Computed properties of TiCu3Al (Cmcm)

The starting structure is a calculated one from the Alexandria database (agm005888816).

How was it computed?
The geometry is from r2SCAN (our DFT code, 500 eV cutoff) under symmetry constraints. Values from the hybrid HSE06 (our DFT code), PBEsol (our DFT code) and the machine-learned potential MACE-MPA-0 follow a separate relaxation.

Computing times, on virtual CPUs of a shared AMD EPYC server
Method | k-points | One run
r2SCAN (our DFT code) | 8×8×7 | 75 s on 1 CPU
PBEsol (our DFT code) | 8×8×7 | 51 s on 1 CPU
LAK (VASP) | 8×8×7 | not given
HSE06 (our DFT code) | 8×8×7 | 42 s on 12 CPUs
MACE-MPA-0 | n/a | under 1 s on 1 CPU
One run is the wall time to compute the 10-atom cell from scratch, at fixed geometry with those k-points, plus any analysis of its bands, orbitals and charges, which differs between methods.

HSE06 tends to make a metal's bands too wide and its moments too large, so a GGA is often nearer to measurement. The density of states is a broadened average over interpolated bands, and can be 20% or more from the value at the Fermi level itself.

Where are the atoms?
The crystal is orthorhombic (Cmcm). Its primitive cell in extended XYZ format, in Å:
10
Lattice="2.0935 -7.3592 0 2.0935 7.3592 0 0 0 4.213" pbc="T T T"
Al 2.093 -2.151 3.16
Al 2.093 2.151 1.053
Ti 2.093 -5.178 3.16
Ti 2.093 5.178 1.053
Cu 2.093 0.643 3.16
Cu 2.093 -0.643 1.053
Cu 2.093 3.716 3.16
Cu 2.093 -3.716 1.053
Cu 2.093 6.677 3.16
Cu 2.093 -6.677 1.053

What does the calculation predict?
Property | r2SCAN | HSE06 | PBEsol | MACE-MPA-0
Formation energy (eV/atom) | −0.255 | −0.216 | −0.247 | −0.226
Volume per atom (Å³) | 12.98 | 13.22 | 12.83 | 13.35
Bulk modulus (GPa) | 151 | n/a | 152 | 137
Density of states at E_F (states/eV per atom) | 0.41 | 0.33 | 0.44 | n/a
Shear modulus (GPa) | 63 | n/a | 60 | 52
Debye temperature from elasticity (K) | 433 | n/a | 422 | 396
Highest phonon at Γ (cm⁻¹) | n/a | n/a | 320 | 295

It has no band gap in r2SCAN. It has none in HSE06 either.

What is known of its stability?
At 0 K, PBEsol finds no imaginary vibration at the zone centre.